Zn2HfTiO6 (R3)

Zn2HfTiO6 was derived from ZnTiO3 (R3c) by replacing 50% of the Ti by Ge in an ordered pattern, then replacing Ge by Hf.

Method
The geometry is from HSE06 (our DFT code, 420 eV cutoff) under symmetry constraints. Values from r2SCAN (our DFT code) and the hybrid PBE0+SOC (our DFT code) follow a separate relaxation.

Computing times, on virtual CPUs of a shared AMD EPYC server
Method | k-points | One run
HSE06 (our DFT code) | 4×4×4 | 88 s on 1 CPU
r2SCAN (our DFT code) | 6×6×6 | 52 s on 1 CPU
r2SCAN+rVV10 (our DFT code) | 6×6×6 | 98 s on 2 CPUs
PBE0+SOC (our DFT code) | 3×3×3 | 3.5 min on 2 CPUs
HSE06+BSE (VASP) | 6×6×6 | not given
One run is the wall time to compute the 10-atom cell from scratch, at fixed geometry with those k-points, plus any analysis of its bands, orbitals and charges, which differs between methods. Semilocal runs correct the energies, forces and stresses of HSE06 (our DFT code) and PBE0+SOC (our DFT code) for a coarse k-mesh, and a single run's time leaves them out. The time of a method with +BSE in its name includes its semilocal bands and screening, but not the run whose gap it borrows.

PBE0 is a global hybrid on PBE. PBE0 typically makes a semiconductor's gap 0.5 eV too wide.

Structure
data_Zn2HfTiO6
_symmetry_space_group_name_H-M 'R3'
_symmetry_Int_Tables_number 146
_cell_length_a 5.186
_cell_length_b 5.186
_cell_length_c 13.988
_cell_angle_alpha 90
_cell_angle_beta 90
_cell_angle_gamma 120
loop_
_atom_site_label
_atom_site_fract_x
_atom_site_fract_y
_atom_site_fract_z
O1 0.0451 0.3615 0.2871
O2 0.3313 0.2981 0.1168
Hf1 0 0 0.2173
Ti1 0 0 0.7179
Zn1 0 0 0.9968
Zn2 0 0 0.5008

Hf has 6 O at 2.02 to 2.16 Å; Ti has 6 O at 1.89 to 2.06 Å; Zn has 6 O at 1.99 to 2.35 Å.

Properties
Property | Method and value
Band gap (eV) | HSE06 gives 4.87, r2SCAN gives 3.48, PBE0+SOC gives 5.64
Formation energy (eV/atom) | HSE06 gives −2.606, r2SCAN gives −2.737
Volume per atom (Å³) | HSE06 gives 10.86, r2SCAN gives 10.85, PBE0+SOC gives 10.85
Bulk modulus (GPa) | PBE0+SOC gives 205
Harmonic-mean hole mass (m_e) | r2SCAN gives 2.27
Shear modulus (GPa) | PBE0+SOC gives 87

In HSE06 the gap is indirect. Excitons were added by the Bethe-Salpeter equation (HSE06+BSE, in VASP), on r2SCAN bands moved rigidly to the gap of HSE06. In tests, such excitons' binding energies lay 10 to 90% above those of published calculations. The ions are held still. In a polar crystal their screening weakens the real binding, at times severalfold if it is well under 1 eV. The equation's k-mesh and limited bands can put its refractive index 5% off, or 10% near the absorption edge. HSE06's gap is often 1 to 3 eV too narrow in a wide-gap crystal, and about 1 eV in a thin film, which puts the excitons too low by as much, and an index up to 15% too high. In HSE06+BSE, the lowest direct exciton's binding energy is 0.92 eV, the lowest bright exciton's energy is 4.25 eV and the mean refractive index at 589 nm is 2.22. The binding energy counts from the smallest direct gap, and that exciton is dark or weak.

Stability
At 0 K, HSE06 finds no imaginary vibration at the zone centre.